Relaxed structures: Sr3Mo2O7

Biaxial strain was applied to Sr3Mo2O7 in the (001) plane. Positive strain is tensile. The atoms and the rest of the lattice relaxed, so that the only stress is the imposed one.

Sr3Mo2O7 (I4/mmm), unstable to distortion according to a learned potential, relaxed in RPBE (SIESTA):
{"group": "I4/mmm", "cell": {"a": 4.027, "c": 20.846}, "sites": [["Mo", "4e", 0, 0, 0.0957], ["O", "2a", 0, 0, 0], ["O", "4e", 0, 0, 0.1952], ["O", "8g", 0, 0.5, 0.0958], ["Sr", "2b", 0, 0, 0.5], ["Sr", "4e", 0, 0, 0.3147]]}

Sr3Mo2O7 (I4/mmm), -2% biaxial strain in the (001) plane, relaxed in PBE (VASP):
{"group": "I4/mmm", "cell": {"a": 3.916, "c": 20.968}, "sites": [["Mo", "4e", 0, 0, 0.0963], ["O", "2a", 0, 0, 0], ["O", "4e", 0, 0, 0.1958], ["O", "8g", 0, 0.5, 0.0965], ["Sr", "2b", 0, 0, 0.5], ["Sr", "4e", 0, 0, 0.3132]]}

Sr3Mo2O7 (I4/mmm), -2% biaxial strain in the (001) plane, relaxed in RPBE (SIESTA):
{"group": "I4/mmm", "cell": {"a": 3.946, "c": 21.19}, "sites": [["Mo", "4e", 0, 0, 0.096], ["O", "2a", 0, 0, 0], ["O", "4e", 0, 0, 0.1952], ["O", "8g", 0, 0.5, 0.0962], ["Sr", "2b", 0, 0, 0.5], ["Sr", "4e", 0, 0, 0.3135]]}

Sr3Mo2O7 (I4/mmm), -1% biaxial strain in the (001) plane, relaxed in PBE (VASP):
{"group": "I4/mmm", "cell": {"a": 3.956, "c": 20.794}, "sites": [["Mo", "4e", 0, 0, 0.0961], ["O", "2a", 0, 0, 0], ["O", "4e", 0, 0, 0.1958], ["O", "8g", 0, 0.5, 0.0963], ["Sr", "2b", 0, 0, 0.5], ["Sr", "4e", 0, 0, 0.3138]]}

Sr3Mo2O7 (I4/mmm), -1% biaxial strain in the (001) plane, relaxed in RPBE (SIESTA):
{"group": "I4/mmm", "cell": {"a": 3.987, "c": 21.012}, "sites": [["Mo", "4e", 0, 0, 0.0958], ["O", "2a", 0, 0, 0], ["O", "4e", 0, 0, 0.1952], ["O", "8g", 0, 0.5, 0.096], ["Sr", "2b", 0, 0, 0.5], ["Sr", "4e", 0, 0, 0.314]]}

Sr3Mo2O7 (I4/mmm), +1% biaxial strain in the (001) plane, relaxed in PBE (VASP):
{"group": "I4/mmm", "cell": {"a": 4.036, "c": 20.478}, "sites": [["Mo", "4e", 0, 0, 0.0961], ["O", "2a", 0, 0, 0], ["O", "4e", 0, 0, 0.1959], ["O", "8g", 0, 0.5, 0.0961], ["Sr", "2b", 0, 0, 0.5], ["Sr", "4e", 0, 0, 0.3151]]}

Sr3Mo2O7 (I4/mmm), +1% biaxial strain in the (001) plane, relaxed in RPBE (SIESTA):
{"group": "I4/mmm", "cell": {"a": 4.067, "c": 20.694}, "sites": [["Mo", "4e", 0, 0, 0.0958], ["O", "2a", 0, 0, 0], ["O", "4e", 0, 0, 0.1953], ["O", "8g", 0, 0.5, 0.0958], ["Sr", "2b", 0, 0, 0.5], ["Sr", "4e", 0, 0, 0.3154]]}

Sr3Mo2O7 (I4/mmm), +2% biaxial strain in the (001) plane, relaxed in PBE (VASP):
{"group": "I4/mmm", "cell": {"a": 4.076, "c": 20.349}, "sites": [["Mo", "4e", 0, 0, 0.0962], ["O", "2a", 0, 0, 0], ["O", "4e", 0, 0, 0.1961], ["O", "8g", 0, 0.5, 0.096], ["Sr", "2b", 0, 0, 0.5], ["Sr", "4e", 0, 0, 0.3157]]}

Sr3Mo2O7 (I4/mmm), +2% biaxial strain in the (001) plane, relaxed in RPBE (SIESTA):
{"group": "I4/mmm", "cell": {"a": 4.107, "c": 20.57}, "sites": [["Mo", "4e", 0, 0, 0.0959], ["O", "2a", 0, 0, 0], ["O", "4e", 0, 0, 0.1954], ["O", "8g", 0, 0.5, 0.0958], ["Sr", "2b", 0, 0, 0.5], ["Sr", "4e", 0, 0, 0.316]]}

Sr3Mo2O7 (I4/mmm), +2% biaxial strain in the (001) plane, other dimensions held, relaxed in PBE (VASP):
{"group": "I4/mmm", "cell": {"a": 4.076, "c": 20.632}, "sites": [["Mo", "4e", 0, 0, 0.0958], ["O", "2a", 0, 0, 0], ["O", "4e", 0, 0, 0.1952], ["O", "8g", 0, 0.5, 0.0958], ["Sr", "2b", 0, 0, 0.5], ["Sr", "4e", 0, 0, 0.3155]]}

Sr3Mo2O7 (I4/mmm), +2% biaxial strain in the (001) plane, other dimensions held, relaxed in RPBE (SIESTA):
{"group": "I4/mmm", "cell": {"a": 4.107, "c": 20.847}, "sites": [["Mo", "4e", 0, 0, 0.0955], ["O", "2a", 0, 0, 0], ["O", "4e", 0, 0, 0.1945], ["O", "8g", 0, 0.5, 0.0955], ["Sr", "2b", 0, 0, 0.5], ["Sr", "4e", 0, 0, 0.3159]]}
